Computed properties of CaAg2Ga4 (I4/mmm)

CaAg2Ga4 was built from CaMg2Ga4 (I4/mmm) by replacing Mg by Ag.

Method
Structure relaxed by r2SCAN in our DFT code. Relaxed separately: the hybrid HSE06 (our DFT code), PBEsol (our DFT code) and the machine-learned potential PET-MAD-S 1.6.

Computing times, on virtual CPUs of a shared AMD EPYC server
Method | k-points | One run
r2SCAN (our DFT code) | 9×9×9 | 67 s on 1 CPU
r2SCAN (GPAW) | 9×9×9 | not given
PBEsol (our DFT code) | 9×9×9 | 40 s on 1 CPU
r2SCAN+SOC (our DFT code) | 9×9×9 | 70 s on 2 CPUs
HSE06 (our DFT code) | 7×7×7 | 48 s on 8 CPUs
PET-MAD-S 1.6 | n/a | under 1 s on 1 CPU
One run is the wall time to compute the 7-atom cell from scratch, at fixed geometry with those k-points, plus any analysis of its bands, orbitals and charges, which differs between methods.

A machine-learned potential finds that this structure, once disturbed, distorts and gains at least 44 meV per atom. HSE06 tends to make a metal's bands too wide and its moments too large, so a GGA is often nearer to measurement. The density of states is a broadened average over interpolated bands, and can be 20% or more from the value at the Fermi level itself.

Structure
The crystal is tetragonal (I4/mmm). Its primitive cell in POSCAR format:
CaAg2Ga4
1.0
-3.5337 3.5337 2.672
3.5337 -3.5337 2.672
3.5337 3.5337 -2.672
Ag Ca Ga
2 1 4
Direct
0.75 0.25 0.5
0.25 0.75 0.5
0 0 0
0.3089 0.3089 0.6178
0.6911 0.6911 0.3822
0.3089 0.6911 0
0.6911 0.3089 0

Properties
Method | Formation energy (eV/atom) | Volume per atom (Å³) | Density of states at E_F (states/eV per atom) | Highest phonon at Γ (cm⁻¹)
r2SCAN | −0.144 | 19.07 | 0.42 | n/a
HSE06 | −0.146 | 19.52 | 0.41 | 221
PBEsol | −0.184 | 18.61 | 0.46 | 218
PET-MAD-S 1.6 | −0.183 | 19.00 | n/a | 228

It has no band gap in r2SCAN. It has none in HSE06 either.

Stability
At 0 K, PBEsol finds it unstable, with imaginary vibration at the zone centre (down to 57i cm⁻¹).